Relaxed structures: Pt2Ni2GeSi3

In Pt2Ni2GeSi3, every Ni atom was replaced by Ti, Co or Pd. Each began in the structure of Pt2Ni2GeSi3, and the atoms and the lattice relaxed within its symmetry.

Pt2Co2GeSi3 (Pm), relaxed in PBEsol:
{"group": "Pm", "cell": {"a": 5.297, "b": 3.391, "c": 5.969, "beta": 90.57}, "sites": [["Co", "1a", 0.0069, 0, 0.2081], ["Co", "1a", 0.5017, 0, 0.2993], ["Ge", "1a", 0.6748, 0, 0.9449], ["Pt", "1b", 0.0105, 0.5, 0.8101], ["Pt", "1b", 0.5027, 0.5, 0.6721], ["Si", "1a", 0.1805, 0, 0.5554], ["Si", "1b", 0.3053, 0.5, 0.1151], ["Si", "1b", 0.8175, 0.5, 0.395]]}

Pt2Pd2GeSi3 (Pm), relaxed in PBEsol:
{"group": "Pm", "cell": {"a": 5.609, "b": 3.551, "c": 6.048, "beta": 90.08}, "sites": [["Ge", "1a", 0.6787, 0, 0.0805], ["Pd", "1a", 0.0053, 0, 0.7986], ["Pd", "1a", 0.4991, 0, 0.6925], ["Pt", "1b", 0.0055, 0.5, 0.1915], ["Pt", "1b", 0.4929, 0.5, 0.3214], ["Si", "1a", 0.1807, 0, 0.4191], ["Si", "1b", 0.318, 0.5, 0.9188], ["Si", "1b", 0.8199, 0.5, 0.5775]]}

Pt2Ti2GeSi3 (Pm), held on the lattice of Pt2Ni2GeSi3, relaxed in PBEsol:
{"group": "Pm", "cell": {"a": 5.383, "b": 3.474, "c": 5.849, "beta": 90.34}, "sites": [["Ge", "1a", 0.6562, 0, 0.9237], ["Pt", "1b", 0.4799, 0.5, 0.6694], ["Pt", "1b", 0.9922, 0.5, 0.8201], ["Si", "1a", 0.1518, 0, 0.5792], ["Si", "1b", 0.339, 0.5, 0.0775], ["Si", "1b", 0.8422, 0.5, 0.4248], ["Ti", "1a", 0.0218, 0, 0.1734], ["Ti", "1a", 0.5168, 0, 0.3318]]}
